Relaxed structures: BaNpO3

In BaNpO3, every Np atom was replaced by Zr, Mo or Ta. Each began in the structure of BaNpO3, and the atoms and the lattice relaxed within its symmetry.

BaNpO3 (Pm-3m), spin-polarized, unstable to distortion according to a learned potential, relaxed in PBEsol (our DFT code):
{"group": "Pm-3m", "cell": {"a": 4.366}, "sites": [["Ba", "1b", 0.5, 0.5, 0.5], ["Np", "1a", 0, 0, 0], ["O", "3d", 0, 0, 0.5]]}

BaNpO3 (Pm-3m), spin-polarized, unstable to distortion according to a learned potential, relaxed in PBEsol+U (our DFT code):
{"group": "Pm-3m", "cell": {"a": 4.41}, "sites": [["Ba", "1b", 0.5, 0.5, 0.5], ["Np", "1a", 0, 0, 0], ["O", "3d", 0, 0, 0.5]]}

BaNpO3 (Pm-3m), spin-polarized, unstable to distortion according to a learned potential, relaxed in TM (VASP):
{"group": "Pm-3m", "cell": {"a": 4.392}, "sites": [["Ba", "1b", 0.5, 0.5, 0.5], ["Np", "1a", 0, 0, 0], ["O", "3d", 0, 0, 0.5]]}

BaNpO3 (Pm-3m), spin-polarized, unstable to distortion according to a learned potential, relaxed in r2SCAN (VASP):
{"group": "Pm-3m", "cell": {"a": 4.404}, "sites": [["Ba", "1b", 0.5, 0.5, 0.5], ["Np", "1a", 0, 0, 0], ["O", "3d", 0, 0, 0.5]]}

BaNpO3 (Pm-3m), spin-polarized, unstable to distortion according to a learned potential, relaxed in HSE06 (our DFT code):
{"group": "Pm-3m", "cell": {"a": 4.402}, "sites": [["Ba", "1b", 0.5, 0.5, 0.5], ["Np", "1a", 0, 0, 0], ["O", "3d", 0, 0, 0.5]]}

BaNpO3 (Pm-3m), spin-polarized, unstable to distortion according to a learned potential, relaxed in HISS (our DFT code):
{"group": "Pm-3m", "cell": {"a": 4.401}, "sites": [["Ba", "1b", 0.5, 0.5, 0.5], ["Np", "1a", 0, 0, 0], ["O", "3d", 0, 0, 0.5]]}

BaZrO3 (Pm-3m), relaxed in PBEsol+U (our DFT code):
{"group": "Pm-3m", "cell": {"a": 4.181}, "sites": [["Ba", "1b", 0.5, 0.5, 0.5], ["O", "3d", 0, 0, 0.5], ["Zr", "1a", 0, 0, 0]]}

BaZrO3 (Pm-3m), relaxed in TM (VASP):
{"group": "Pm-3m", "cell": {"a": 4.207}, "sites": [["Ba", "1b", 0.5, 0.5, 0.5], ["O", "3d", 0, 0, 0.5], ["Zr", "1a", 0, 0, 0]]}

BaMoO3 (Pm-3m), relaxed in PBEsol+U (our DFT code):
{"group": "Pm-3m", "cell": {"a": 4.01}, "sites": [["Ba", "1b", 0.5, 0.5, 0.5], ["Mo", "1a", 0, 0, 0], ["O", "3d", 0, 0, 0.5]]}

BaTaO3 (Pm-3m), relaxed in TM (VASP):
{"group": "Pm-3m", "cell": {"a": 4.096}, "sites": [["Ba", "1b", 0.5, 0.5, 0.5], ["O", "3d", 0, 0, 0.5], ["Ta", "1a", 0, 0, 0]]}

BaZrO3 (Pm-3m), held on the lattice of BaNpO3, relaxed in PBEsol (our DFT code):
{"group": "Pm-3m", "cell": {"a": 4.366}, "sites": [["Ba", "1b", 0.5, 0.5, 0.5], ["O", "3d", 0, 0, 0.5], ["Zr", "1a", 0, 0, 0]]}

BaZrO3 (Pm-3m), held on the lattice of BaNpO3, relaxed in PBEsol+U (our DFT code):
{"group": "Pm-3m", "cell": {"a": 4.41}, "sites": [["Ba", "1b", 0.5, 0.5, 0.5], ["O", "3d", 0, 0, 0.5], ["Zr", "1a", 0, 0, 0]]}

BaZrO3 (Pm-3m), held on the lattice of BaNpO3, relaxed in TM (VASP):
{"group": "Pm-3m", "cell": {"a": 4.392}, "sites": [["Ba", "1b", 0.5, 0.5, 0.5], ["O", "3d", 0, 0, 0.5], ["Zr", "1a", 0, 0, 0]]}

BaZrO3 (Pm-3m), held on the lattice of BaNpO3, relaxed in r2SCAN (VASP):
{"group": "Pm-3m", "cell": {"a": 4.404}, "sites": [["Ba", "1b", 0.5, 0.5, 0.5], ["O", "3d", 0, 0, 0.5], ["Zr", "1a", 0, 0, 0]]}

BaZrO3 (Pm-3m), held on the lattice of BaNpO3, relaxed in HSE06 (our DFT code):
{"group": "Pm-3m", "cell": {"a": 4.402}, "sites": [["Ba", "1b", 0.5, 0.5, 0.5], ["O", "3d", 0, 0, 0.5], ["Zr", "1a", 0, 0, 0]]}

BaZrO3 (Pm-3m), held on the lattice of BaNpO3, relaxed in HISS (our DFT code):
{"group": "Pm-3m", "cell": {"a": 4.401}, "sites": [["Ba", "1b", 0.5, 0.5, 0.5], ["O", "3d", 0, 0, 0.5], ["Zr", "1a", 0, 0, 0]]}
